Trigonal NaGeSb from first principles

This crystal was derived from NaGeP (R3m) by replacing P by Sb.

Method
r2SCAN: meta-GGA DFT (VASP), gave the structure
HSE06: hybrid DFT (VASP), at the r2SCAN geometry
PBEsol: plane-wave DFT (Quantum ESPRESSO), relaxed for itself
SevenNet-l3i5+D3(BJ): machine-learned potential, relaxed for itself

Computing times, on virtual CPUs of a shared Intel Xeon server
Method | k-points | One run
r2SCAN (VASP) | 9×9×9 | not given
PBEsol (Quantum ESPRESSO) | 9×9×9 | 97 s on 1 CPU
MS2 (GPAW) | 9×9×9 | not given
MS1 (VASP) | 9×9×9 | not given
PBE0 (VASP) | 5×5×5 | not given
HSE06 (VASP) | 5×5×5 | not given
SevenNet-l3i5+D3(BJ) | n/a | under 1 s on 1 CPU
One run is the wall time to compute the 3-atom cell from scratch, at fixed geometry with those k-points, plus any analysis of its bands, orbitals and charges, which differs between methods.

Spin-orbit coupling is left out of the properties listed below, though the crystal holds Sb.

Structure
The crystal is trigonal (R3m). Its primitive cell in POSCAR format:
NaGeSb
1.0
2.0292 3.5147 0
-2.0292 3.5147 0
0 -2.3431 5.8359
Na Sb Ge
1 1 1
Direct
0.0087 0.0087 0.0262
0.2078 0.2078 0.6235
0.797 0.797 0.3911

Stability
At 0 K, PBEsol finds no imaginary vibration at the zone centre.

Properties
Property | r2SCAN | HSE06 | PBEsol | SevenNet-l3i5+D3(BJ)
Band gap (eV) | 0.21 | 0.33 | 0.00 | n/a
Formation energy (eV/atom) | −0.264 | n/a | −0.178 | −0.173
Volume per atom (Å³) | 27.75 | n/a | 27.49 | 26.90
Bulk modulus (GPa) | n/a | n/a | 30 | 25
Shear modulus (GPa) | n/a | n/a | 17 | 12
Debye temperature from elasticity (K) | n/a | n/a | 216 | 180
Highest TO phonon at Γ (cm⁻¹) | n/a | n/a | 219 | 168

PBE0 typically makes a semiconductor's gap 0.5 eV too wide. The hybrid PBE0 in the program VASP disagrees on the band gap, giving 0.93 eV.